LiZn3B (P6/mmm)

The starting structure is that of NaPt3B (P6/mmm), with Pt replaced by Zn and Na replaced by Li.

The geometry is from PBE (GPAW, 500 eV cutoff) under symmetry constraints. Values from the machine-learned potential MACE-MPA-0 follow a separate relaxation.

Computing times, on virtual CPUs of a shared server
Method | k-points | One run
PBE (GPAW) | 7×7×5 | 2.3 min on 2 CPUs
r2SCAN (GPAW) | 7×7×5 | 3 min on 4 CPUs
MACE-MPA-0 | n/a | under 1 s on 1 CPU
One run is the wall time to compute the 10-atom cell from scratch, at fixed geometry with those k-points, plus any analysis of its bands, orbitals and charges, which differs between methods.

A machine-learned potential finds that this structure, once disturbed, distorts and gains at least 139 meV per atom. The density of states is a broadened average over interpolated bands, and can be 20% or more from the value at the Fermi level itself.

The crystal is hexagonal, P6/mmm (No. 191), with a = 5.294 Å, c = 5.729 Å. Its sites are Li 1b (0, 0, 1/2), 1a (0, 0, 0); B 2d (1/3, 2/3, 1/2); Zn 6i (0, 1/2, 0.224).

Method | Formation energy (eV/atom) | Volume per atom (Å³) | Density of states at E_F (states/eV per atom)
PBE | 0.235 | 13.91 | 0.24
MACE-MPA-0 | 0.238 | 14.46 | n/a

It has no band gap in PBE. With 9×9×7 k-points in place of 7×7×5, PBE gives a density of states at E_F of 0.27 states/eV per atom.

At 0 K, MACE-MPA-0 finds it unstable against strain. In PBE it is unstable against its elements.